Relaxed structures: ScInGa2O6

In ScInGa2O6, every Sc atom was replaced by Al, Y or Bi. Each began in the structure of ScInGa2O6, and the atoms and the lattice relaxed within its symmetry.

YInGa2O6 (R3), relaxed in PBE (VASP):
{"group": "R3", "cell": {"a": 5.349, "c": 14.5}, "sites": [["Ga", "3a", 0, 0, 0.3501], ["Ga", "3a", 0, 0, 0.6511], ["In", "3a", 0, 0, 0.8624], ["O", "9b", 0.0208, 0.3759, 0.9223], ["O", "9b", 0.0577, 0.7034, 0.4114], ["Y", "3a", 0, 0, 0.1354]]}

YInGa2O6 (R3), held on the lattice of ScInGa2O6, relaxed in PBE (VASP):
{"group": "R3", "cell": {"a": 5.253, "c": 14.22}, "sites": [["Ga", "3a", 0, 0, 0.3493], ["Ga", "3a", 0, 0, 0.6504], ["In", "3a", 0, 0, 0.1372], ["O", "9b", 0.0202, 0.6261, 0.921], ["O", "9b", 0.0437, 0.3541, 0.4112], ["Y", "3a", 0, 0, 0.8665]]}
